Relaxed structures: AuP

In AuP, every P atom was replaced by As or Sb. Each began in the structure of AuP, and the atoms and the lattice relaxed within its symmetry.

AuP (Imma), relaxed in PBEsol:
{"group": "Imma", "cell": {"a": 3.247, "b": 8.971, "c": 5.534}, "sites": [["Au", "4a", 0, 0, 0], ["P", "4e", 0, 0.25, 0.8836]]}

AuAs (Imma), relaxed in PBEsol:
{"group": "Imma", "cell": {"a": 3.627, "b": 10.249, "c": 4.241}, "sites": [["As", "4e", 0, 0.25, 0.0538], ["Au", "4a", 0, 0, 0]]}

AuAs (Imma), held on the lattice of AuP, relaxed in PBEsol:
{"group": "Imma", "cell": {"a": 3.246, "b": 8.962, "c": 5.557}, "sites": [["As", "4e", 0, 0.25, 0.9022], ["Au", "4a", 0, 0, 0]]}
